Tetragonal Ca5S4Se from first principles

This crystal was built from Mg5S4Se (I4/mmm) by replacing Mg by Ca.

r2SCAN: meta-GGA DFT (VASP), gave the structure
HSE06: hybrid DFT (VASP), at the r2SCAN geometry
PBEsol: plane-wave DFT (VASP), relaxed for itself

Computing times, on virtual CPUs of a shared Intel Xeon server
Method | k-points | One run
r2SCAN (VASP) | 8×8×8 | 3.8 min on 4 CPUs
PBEsol (VASP) | 8×8×8 | 3.1 min on 2 CPUs
SCAN (VASP) | 8×8×8 | 6.7 min on 4 CPUs
HSE06 (VASP) | 5×5×5 | 42 min on 16 CPUs
One run is the wall time to compute the 10-atom cell from scratch, at fixed geometry with those k-points, plus any analysis of its bands, orbitals and charges, which differs between methods.

The formation energy's elemental references include the S8 molecule. The thermal expansion is from quasi-harmonic theory to first order, for the perfect crystal. Against 74 measured crystals, r2SCAN's mean coefficient was typically 10% off, and one time in ten 30% or more. PBEsol's was no worse, at 9% and 21%. The phonons were computed in supercells, with k-meshes of their own. The learned potential's expansion is only a rough guide: typically 10% off PBEsol's, and at times a third or more.

The crystal is tetragonal (I4/mmm). Its primitive cell in fractional coordinates:
a, b, c = 4.07, 4.07, 14.664 Å; α, β, γ = 97.98°, 82.02°, 90°
Ca 0 0 0
Ca 0.2003 0.7997 0.5994
Ca 0.7997 0.2003 0.4006
Ca 0.3976 0.6024 0.2049
Ca 0.6024 0.3976 0.7951
S 0.1011 0.8989 0.7977
S 0.8989 0.1011 0.2023
S 0.2992 0.7008 0.4016
S 0.7008 0.2992 0.5984
Se 0.5 0.5 0

Property | Method and value
Band gap (eV) | r2SCAN gives 2.69, HSE06 gives 3.28, PBEsol gives 2.03
Formation energy (eV/atom) | r2SCAN gives −2.423, PBEsol gives −2.166
Volume per atom (Å³) | r2SCAN gives 23.82, PBEsol gives 23.01
Mean linear thermal expansion coefficient at 300 K (10⁻⁶/K) | r2SCAN gives 13.0, PBEsol gives 13.3

In r2SCAN the gap is indirect; the valence edge is mainly Se p and S p; the conduction edge is mainly Ca d.

At 0 K, r2SCAN finds no imaginary vibration at the zone centre.